Relaxed structures: TiSi

Hydrostatic pressure was applied to TiSi. The atoms and the lattice relaxed at each pressure.

TiSi (Pnma), at 2.5 GPa, relaxed in PBEsol (VASP):
{"group": "Pnma", "cell": {"a": 6.412, "b": 3.606, "c": 4.941}, "sites": [["Si", "4c", 0.0441, 0.25, 0.6464], ["Ti", "4c", 0.1759, 0.25, 0.1294]]}

TiSi (Pnma), at 5 GPa, relaxed in PBEsol (VASP):
{"group": "Pnma", "cell": {"a": 6.372, "b": 3.591, "c": 4.919}, "sites": [["Si", "4c", 0.0442, 0.25, 0.6464], ["Ti", "4c", 0.1757, 0.25, 0.1294]]}

TiSi (Pnma), at 7.5 GPa, relaxed in PBEsol (VASP):
{"group": "Pnma", "cell": {"a": 6.336, "b": 3.576, "c": 4.899}, "sites": [["Si", "4c", 0.0443, 0.25, 0.6464], ["Ti", "4c", 0.1755, 0.25, 0.1294]]}
